Relaxed structures: In3GaTe2Se2

Biaxial strain was applied to In3GaTe2Se2 in the (0001) plane. Positive strain is tensile. Indices refer to the conventional cell of the ordered crystal (P3m1). The atoms and the rest of the lattice relaxed, so that the only stress is the imposed one.

In3GaTe2Se2 (P3m1), +0.5% biaxial strain in the (0001) plane, relaxed in PBE+D3(BJ) (GPAW):
{"group": "P3m1", "cell": {"a": 4.13, "c": 16.681}, "sites": [["Ga", "1b", "1/3", "2/3", 0.9292], ["In", "1a", 0, 0, 0.4056], ["In", "1a", 0, 0, 0.5722], ["In", "1b", "1/3", "2/3", 0.0862], ["Se", "1b", "1/3", "2/3", 0.3323], ["Se", "1c", "2/3", "1/3", 0.1593], ["Te", "1b", "1/3", "2/3", 0.6616], ["Te", "1c", "2/3", "1/3", 0.8534]]}

In3GaTe2Se2 (P3m1), +1% biaxial strain in the (0001) plane, relaxed in PBE+D3(BJ) (GPAW):
{"group": "P3m1", "cell": {"a": 4.15, "c": 16.609}, "sites": [["Ga", "1b", "1/3", "2/3", 0.929], ["In", "1a", 0, 0, 0.4051], ["In", "1a", 0, 0, 0.5725], ["In", "1b", "1/3", "2/3", 0.0868], ["Se", "1b", "1/3", "2/3", 0.3322], ["Se", "1c", "2/3", "1/3", 0.1593], ["Te", "1b", "1/3", "2/3", 0.6616], ["Te", "1c", "2/3", "1/3", 0.8534]]}

In3GaTe2Se2 (P3m1), +1.5% biaxial strain in the (0001) plane, relaxed in PBE+D3(BJ) (GPAW):
{"group": "P3m1", "cell": {"a": 4.171, "c": 16.525}, "sites": [["Ga", "1b", "1/3", "2/3", 0.9287], ["In", "1a", 0, 0, 0.4045], ["In", "1a", 0, 0, 0.5728], ["In", "1b", "1/3", "2/3", 0.0874], ["Se", "1b", "1/3", "2/3", 0.332], ["Se", "1c", "2/3", "1/3", 0.1594], ["Te", "1b", "1/3", "2/3", 0.6617], ["Te", "1c", "2/3", "1/3", 0.8534]]}

In3GaTe2Se2 (P3m1), +1.5% biaxial strain in the (0001) plane, other dimensions held, relaxed in PBE+D3(BJ) (GPAW) (doubtful):
{"group": "P3m1", "cell": {"a": 4.171, "c": 16.754}, "sites": [["Ga", "1b", "1/3", "2/3", 0.9294], ["In", "1a", 0, 0, 0.4057], ["In", "1a", 0, 0, 0.5721], ["In", "1b", "1/3", "2/3", 0.0863], ["Se", "1b", "1/3", "2/3", 0.3338], ["Se", "1c", "2/3", "1/3", 0.1578], ["Te", "1b", "1/3", "2/3", 0.6601], ["Te", "1c", "2/3", "1/3", 0.8548]]}
